Cubic Ti6GeSi from first principles

This crystal was built from V6GeSi (Pm-3) by replacing V by Ti.

The geometry is from r2SCAN (VASP, 500 eV cutoff) under symmetry constraints. Values from PBEsol (GPAW) and the machine-learned potential PET-OMat-S follow a separate relaxation.

Computing times, on virtual CPUs of a shared Intel Xeon server
Method | k-points | One run
r2SCAN (VASP) | 8×8×8 | not given
PBEsol (GPAW) | 8×8×8 | 6.9 min on 2 CPUs
revTPSS (VASP) | 8×8×8 | not given
PET-OMat-S | n/a | under 1 s on 1 CPU
One run is the wall time to compute the 8-atom cell from scratch, at fixed geometry with those k-points, plus any analysis of its bands, orbitals and charges, which differs between methods.

The density of states is a broadened average over interpolated bands, and can be 20% or more from the value at the Fermi level itself.

The crystal is cubic (Pm-3). Its primitive cell in JSON:
{"lattice_angstrom": [[5.0141, 0.0, 0.0], [0.0, 5.0141, 0.0], [0.0, 0.0, 5.0141]], "species": ["Si", "Ti", "Ti", "Ti", "Ti", "Ti", "Ti", "Ge"], "fractional": [[0.0, 0.0, 0.0], [0.0, 0.5, 0.7517], [0.5, 0.2483, 0.0], [0.7517, 0.0, 0.5], [0.0, 0.5, 0.2483], [0.5, 0.7517, 0.0], [0.2483, 0.0, 0.5], [0.5, 0.5, 0.5]]}

Formation energy (eV/atom): r2SCAN gives −0.447, PBEsol gives −0.484, PET-OMat-S gives −0.431
Volume per atom (Å³): r2SCAN gives 15.76, PBEsol gives 15.28, PET-OMat-S gives 15.79
Bulk modulus (GPa): PET-OMat-S gives 118
Density of states at E_F (states/eV per atom): r2SCAN gives 1.41, PBEsol gives 1.48

It has no band gap in r2SCAN, and the states at the Fermi level are mainly Ti d.

At 0 K, PET-OMat-S finds no imaginary vibration in a supercell of 64 atoms.